Relaxed structures: In2GaP2As

In In2GaP2As, every Ga atom was replaced by B or Al. Each began in the structure of In2GaP2As, and the atoms and the lattice relaxed within its symmetry.

In2GaP2As (I-4m2), relaxed in PBEsol (VASP):
{"group": "I-4m2", "cell": {"a": 4.09, "c": 17.507}, "sites": [["As", "2c", 0, 0.5, 0.25], ["Ga", "2b", 0, 0, 0.5], ["In", "4e", 0, 0, 0.1587], ["P", "4f", 0, 0.5, 0.5726]]}

In2GaP2As (I-4m2), relaxed in PBE+D3 (CP2K):
{"group": "I-4m2", "cell": {"a": 4.13, "c": 17.686}, "sites": [["As", "2c", 0, 0.5, 0.25], ["Ga", "2b", 0, 0, 0.5], ["In", "4e", 0, 0, 0.1586], ["P", "4f", 0, 0.5, 0.5727]]}

In2BP2As (I-4m2), relaxed in PBE+D3 (CP2K):
{"group": "I-4m2", "cell": {"a": 3.818, "c": 17.604}, "sites": [["As", "2c", 0, 0.5, 0.25], ["B", "2b", 0, 0, 0.5], ["In", "4e", 0, 0, 0.1517], ["P", "4f", 0, 0.5, 0.5578]]}

In2AlP2As (I-4m2), relaxed in PBE+D3 (CP2K):
{"group": "I-4m2", "cell": {"a": 4.129, "c": 17.583}, "sites": [["Al", "2b", 0, 0, 0.5], ["As", "2c", 0, 0.5, 0.25], ["In", "4e", 0, 0, 0.1581], ["P", "4f", 0, 0.5, 0.5713]]}

In2AlP2As (I-4m2), held on the lattice of In2GaP2As, relaxed in PBEsol (VASP):
{"group": "I-4m2", "cell": {"a": 4.091, "c": 17.491}, "sites": [["Al", "2b", 0, 0, 0.5], ["As", "2c", 0, 0.5, 0.25], ["In", "4e", 0, 0, 0.1585], ["P", "4f", 0, 0.5, 0.5721]]}

In2AlP2As (I-4m2), held on the lattice of In2GaP2As, relaxed in PBE+D3 (CP2K):
{"group": "I-4m2", "cell": {"a": 4.132, "c": 17.672}, "sites": [["Al", "2b", 0, 0, 0.5], ["As", "2c", 0, 0.5, 0.25], ["In", "4e", 0, 0, 0.1582], ["P", "4f", 0, 0.5, 0.5714]]}
